Crystal record: V2MnRu3 (P4/mmm)

The starting structure is a calculated one from the Open Quantum Materials Database.

How was it computed?
We optimised the atoms and lattice with plane-wave PBEsol in VASP, keeping the symmetry. We then ran mBEEF (VASP) on the result. For comparison we relaxed it with the machine-learned potential PET-OMat-S.

Computing times, on virtual CPUs of a shared Intel Xeon server
Method | k-points | One run
PBEsol (VASP) | 12×12×4 | not given
mBEEF (VASP) | 12×12×4 | not given
r2SCAN (Quantum ESPRESSO) | 12×12×4 | 5.8 min on 12 CPUs
PET-OMat-S | n/a | under 1 s on 1 CPU
PBEsol+DMFT (w2dynamics) | 16×16×6 | not given
One run is the wall time to compute the 6-atom cell from scratch, at fixed geometry with those k-points, plus any analysis of its bands, orbitals and charges, which differs between methods. DMFT's k-points and times are for primitive cells, which can have fewer atoms, and one run covers its bands and all the iterations of its loop.

The formation energy's elemental references include antiferromagnetic fcc Mn. The anisotropy is the energy with the spins across an axis, as a mean over such directions, less that with them along it. Here that axis is the crystal's main axis of symmetry. It is the spin-orbit part alone, with no dipolar or shape energy, for a perfectly ordered crystal at 0 K, from the magnetic force theorem on a finer k-mesh than the one listed (in the first method, 22×22×7). In tests on 17 metals, PBEsol gave the measured sign for 16, but came within a factor of two for only 10. mBEEF is a meta-GGA that was fitted to molecules, solids and adsorption together. Bulk V2MnRu3 was computed with parallel spins. At its relaxed geometry under PBEsol, the lower of two antiparallel starts ends about 15 meV per magnetic atom lower, so the moment, gap and stability given are not the ground state's.

What does the calculation predict?
Property | Method and value
Formation energy (eV/atom) | PBEsol gives −0.158, PET-OMat-S gives −0.181
Spin moment per atom (μB) | PBEsol gives 0.70, mBEEF gives 0.80
Volume per atom (Å³) | PBEsol gives 13.15, PET-OMat-S gives 13.69
Magnetocrystalline anisotropy (positive for an easy axis), in meV/atom | PBEsol gives −0.063

It has no band gap in PBEsol, and the states at the Fermi level are mainly V d and Ru d. Dynamical mean-field theory (PBEsol+DMFT in w2dynamics; U = 6 eV and J = 0.76 eV on Mn d; U = 4.7 eV and J = 0.62 eV on Ru d; U = 4.9 eV and J = 0.64 eV on V d) describes the paramagnet at 600 K. Such results depend on U and J. The paramagnet is a metal whose carriers scatter off the localised d electrons of Mn, so no mass enhancement is given. It has unscreened d moments of up to 3.6 μB.

What is known of its stability?
At 0 K, PET-OMat-S finds no imaginary vibration in a supercell of 24 atoms.

Where are the atoms?
Tetragonal, P4/mmm (No. 123), with a = 2.988 Å, c = 8.838 Å
V 2g (0, 0, 0.328)
Mn 1a (0, 0, 0)
Ru 1d (1/2, 1/2, 1/2), 2h (1/2, 1/2, 0.172)